Relaxed structures: In2TeSe

Sheets with different numbers of layers were taken from layered In2TeSe, stacked as in the bulk. Each sheet stands free in vacuum, and its atoms and in-plane lattice relaxed.

In2TeSe (C2/m), relaxed in rev-vdW-DF2 (Quantum ESPRESSO):
{"group": "C2/m", "cell": {"a": 17.818, "b": 4.31, "c": 12.661, "beta": 103.29}, "sites": [["In", "4i", 0.0545, 0, 0.1657], ["In", "4i", 0.0645, 0.5, 0.6777], ["In", "4i", 0.185, 0, 0.0754], ["In", "4i", 0.1927, 0.5, 0.5764], ["Se", "4i", 0.0421, 0.5, 0.8853], ["Se", "4i", 0.2109, 0.5, 0.3687], ["Te", "4i", 0.0457, 0, 0.3898], ["Te", "4i", 0.2051, 0, 0.8556]]}

A sheet of In2TeSe (C2/m), 1 layer, relaxed in r2SCAN+D3(BJ) (VASP):
16
Lattice="4.1859 0 0 0 22.3524 0 0 0 16.4369" pbc="T T F"
Te 2.093 12.809 6.304
Te 0 18.336 6.344
Se 2.093 1.725 6.562
Se 0 7.258 6.555
In 0 0.658 7.849
In 2.093 6.22 7.853
In 0 11.718 7.876
In 2.093 17.307 7.972
In 0 20.303 8.465
In 2.093 3.539 8.561
In 0 9.038 8.584
In 2.093 14.6 8.588
Se 2.093 8 9.882
Se 0 13.533 9.875
Te 0 2.449 10.133
Te 2.093 19.274 10.093

A sheet of In2TeSe (C2/m), 1 layer, relaxed in rev-vdW-DF2 (Quantum ESPRESSO):
16
Lattice="4.2062 0 0 0 22.4816 0 0 0 16.4369" pbc="T T F"
Te 2.103 12.885 6.294
Te 0 18.44 6.329
Se 2.103 1.74 6.534
Se 0 7.313 6.533
In 0 0.663 7.843
In 2.103 6.257 7.845
In 0 11.786 7.884
In 2.103 17.408 7.978
In 0 20.42 8.459
In 2.103 3.56 8.553
In 0 9.088 8.592
In 2.103 14.683 8.594
Se 2.103 8.033 9.904
Se 0 13.606 9.903
Te 0 2.46 10.143
Te 2.103 19.388 10.108

A sheet of In2TeSe (C2/m), 2 layers, relaxed in r2SCAN+D3(BJ) (VASP):
32
Lattice="4.2054 0 0 0 22.8736 0 0 0 20.9548" pbc="T T F"
Te 0 18.756 6.009
Se 2.103 1.821 6.115
Te 2.103 13.141 6.147
Se 0 7.53 6.264
In 0 0.718 7.377
In 2.103 6.439 7.519
In 0 12.068 7.734
In 2.103 17.759 7.662
In 0 20.868 7.978
In 2.103 3.699 8.06
In 0 9.333 8.271
In 2.103 15.056 8.313
Se 2.103 8.243 9.517
Te 0 2.559 9.586
Se 0 14.003 9.62
Te 2.103 19.854 9.615
Te 2.103 11.372 11.339
Se 0 17.223 11.335
Se 2.103 0.11 11.437
Te 0 5.795 11.369
In 2.103 16.171 12.642
In 0 21.894 12.684
In 2.103 4.654 12.894
In 0 10.359 12.976
In 0 19.159 13.221
In 2.103 13.468 13.293
In 2.103 1.914 13.435
In 0 7.635 13.578
Se 0 0.823 14.691
Se 2.103 6.532 14.84
Te 2.103 18.086 14.808
Te 0 12.47 14.946

A sheet of In2TeSe (C2/m), 2 layers, relaxed in rev-vdW-DF2 (Quantum ESPRESSO):
32
Lattice="4.2436 0 0 0 23.1386 0 0 0 20.9548" pbc="T T F"
Te 0 18.967 6.105
Se 2.122 1.81 6.244
Te 2.122 13.258 6.227
Se 0 7.57 6.375
In 0 0.7 7.526
In 2.122 6.487 7.664
In 0 12.187 7.835
In 2.122 17.944 7.761
In 0 21.082 8.095
In 2.122 3.717 8.185
In 0 9.424 8.356
In 2.122 15.21 8.381
Se 2.122 8.351 9.649
Te 0 2.577 9.732
Se 0 14.161 9.719
Te 2.122 20.047 9.737
Te 0 5.873 11.223
Te 2.122 11.542 11.218
Se 0 17.428 11.236
Se 2.122 0.099 11.306
In 2.122 16.378 12.574
In 0 22.164 12.599
In 2.122 4.733 12.77
In 0 10.506 12.86
In 0 19.402 13.12
In 2.122 13.644 13.194
In 2.122 1.962 13.29
In 0 7.75 13.428
Se 0 0.88 14.58
Se 2.122 6.64 14.711
Te 2.122 18.33 14.728
Te 0 12.621 14.85
